Monoclinic C5FeS5 from first principles

This crystal was built from C5FeO5 (C2/c) by replacing O by S.

Method
Structure relaxed by r2SCAN+rVV10 in our DFT code. Also run on that structure: the hybrid HSE06 (our DFT code). Relaxed separately: rVV10 (our DFT code).

Computing times, on virtual CPUs of a shared AMD EPYC server
Method | k-points | One run
r2SCAN+rVV10 (our DFT code) | 3×3×2 | 44 s on 2 CPUs
r2SCAN+rVV10 (VASP) | 3×3×2 | not given
rVV10 (our DFT code) | 3×3×2 | 38 s on 1 CPU
r2SCAN (VASP) | 3×3×2 | not given
MGGAC (VASP) | 3×3×2 | not given
CAM-B3LYP (VASP) | 2×2×1 | not given
HSE06 (our DFT code) | 2×2×2 | 2 min on 1 CPU
HSE06+BSE (VASP) | 4×4×3 | not given
One run is the wall time to compute the 22-atom cell from scratch, at fixed geometry with those k-points, plus any analysis of its bands, orbitals and charges, which differs between methods. Semilocal runs correct the energies, forces and stresses of HSE06 (our DFT code) for a coarse k-mesh, and a single run's time leaves them out. The time of a method with +BSE in its name includes its semilocal bands and screening, but not the run whose gap it borrows.

A machine-learned potential finds that this structure, once disturbed, distorts and gains at least 6 meV per atom. The properties listed below are for a state with no moment on Fe. The formation energy's elemental references include diamond-cubic C and the S8 molecule. The HSE06 k-mesh is coarse, which can put its gap about 0.05 eV off.

Properties
Property | Method and value
Band gap (eV) | r2SCAN+rVV10 gives 2.11, HSE06 gives 2.77, rVV10 gives 1.74
Formation energy (eV/atom) | r2SCAN+rVV10 gives 0.646, rVV10 gives 0.508
Volume per atom (Å³) | r2SCAN+rVV10 gives 22.45, rVV10 gives 22.20
Harmonic-mean electron mass (m_e) | r2SCAN+rVV10 gives 2.960, HSE06 gives 2.842, rVV10 gives 2.834

In r2SCAN+rVV10 the gap is indirect; the valence edge is mainly S p and Fe d. CAM-B3LYP typically makes a semiconductor's gap 2.5 eV too wide. The hybrid CAM-B3LYP in the program VASP disagrees on the band gap, giving 5.60 eV. MGGAC in the program VASP disagrees on the harmonic-mean electron mass, giving 4.541 m_e. PBEsol+DMFT in the program w2dynamics has no result, as its self-consistent loop didn't settle. Excitons were added by the Bethe-Salpeter equation (HSE06+BSE, in VASP), on r2SCAN bands moved rigidly to the gap of HSE06. In tests, such excitons' binding energies lay 10 to 90% above those of published calculations. The ions are held still. In a polar crystal their screening weakens the real binding, at times severalfold if it is well under 1 eV. HSE06's gap is often 1 to 3 eV too narrow in a wide-gap crystal, and about 1 eV in a thin film, which puts the excitons too low by as much, and an index up to 15% too high. In HSE06+BSE, the lowest direct exciton's binding energy is 1.23 eV and the lowest bright exciton's energy is 2.01 eV. The binding energy counts from the smallest direct gap, and that exciton is dark or weak.

Stability
At 0 K, rVV10 finds almost no stiffness against one strain. In r2SCAN+rVV10 it is unstable against its elements.

Structure
Monoclinic, C2/c (No. 15), with a = 13.315 Å, b = 7.455 Å, c = 10.698 Å, β = 111.5°
C 8f (0.1048, 0.148, 0.1833), 4e (0, 0.079, 3/4), 8f (0.0773, 0.282, 0.3945)
S 8f (0.1915, 0.131, 0.1205), 8f (0.1406, 0.611, 0.0232), 4e (0, 0.714, 1/4)
Fe 4e (0, 0.159, 1/4)